Relaxed structures: CrTiHfN3

A uniaxial stress strained CrTiHfN3 along [0001]. Positive strain is tensile. The atoms and the rest of the lattice relaxed, so that the only stress is the imposed one.

CrTiHfN3 (P3m1), spin-polarized, relaxed in PBEsol (VASP):
{"group": "P3m1", "cell": {"a": 3.065, "c": 7.149}, "sites": [["Cr", "1b", "1/3", "2/3", 0.3227], ["Hf", "1c", "2/3", "1/3", 0.6597], ["N", "1a", 0, 0, 0.4807], ["N", "1b", "1/3", "2/3", 0.8434], ["N", "1c", "2/3", "1/3", 0.178], ["Ti", "1a", 0, 0, 0.0156]]}

CrTiHfN3 (P3m1), -2.4% uniaxial strain along [0001], spin-polarized, relaxed in PBEsol (VASP):
{"group": "P3m1", "cell": {"a": 3.085, "c": 6.977}, "sites": [["Cr", "1c", "2/3", "1/3", 0.6781], ["Hf", "1b", "1/3", "2/3", 0.3419], ["N", "1a", 0, 0, 0.5199], ["N", "1b", "1/3", "2/3", 0.8218], ["N", "1c", "2/3", "1/3", 0.1571], ["Ti", "1a", 0, 0, 0.9814]]}

CrTiHfN3 (P3m1), -1.2% uniaxial strain along [0001], spin-polarized, relaxed in PBEsol (VASP):
{"group": "P3m1", "cell": {"a": 3.075, "c": 7.063}, "sites": [["Cr", "1c", "2/3", "1/3", 0.6775], ["Hf", "1b", "1/3", "2/3", 0.341], ["N", "1a", 0, 0, 0.5197], ["N", "1b", "1/3", "2/3", 0.8219], ["N", "1c", "2/3", "1/3", 0.1568], ["Ti", "1a", 0, 0, 0.9831]]}

CrTiHfN3 (P3m1), +1.2% uniaxial strain along [0001], spin-polarized, relaxed in PBEsol (VASP):
{"group": "P3m1", "cell": {"a": 3.055, "c": 7.235}, "sites": [["Cr", "1c", "2/3", "1/3", 0.6774], ["Hf", "1b", "1/3", "2/3", 0.3396], ["N", "1a", 0, 0, 0.5188], ["N", "1b", "1/3", "2/3", 0.8223], ["N", "1c", "2/3", "1/3", 0.1564], ["Ti", "1a", 0, 0, 0.9856]]}

CrTiHfN3 (P3m1), +2.4% uniaxial strain along [0001], spin-polarized, relaxed in PBEsol (VASP):
{"group": "P3m1", "cell": {"a": 3.046, "c": 7.321}, "sites": [["Cr", "1c", "2/3", "1/3", 0.6772], ["Hf", "1b", "1/3", "2/3", 0.339], ["N", "1a", 0, 0, 0.5183], ["N", "1b", "1/3", "2/3", 0.8225], ["N", "1c", "2/3", "1/3", 0.1562], ["Ti", "1a", 0, 0, 0.9867]]}

CrTiHfN3 (P3m1), +2.4% uniaxial strain along [0001], other dimensions held, spin-polarized, relaxed in PBEsol (VASP):
{"group": "P3m1", "cell": {"a": 3.065, "c": 7.321}, "sites": [["Cr", "1c", "2/3", "1/3", 0.6777], ["Hf", "1b", "1/3", "2/3", 0.3389], ["N", "1a", 0, 0, 0.5175], ["N", "1b", "1/3", "2/3", 0.8223], ["N", "1c", "2/3", "1/3", 0.1567], ["Ti", "1a", 0, 0, 0.9868]]}
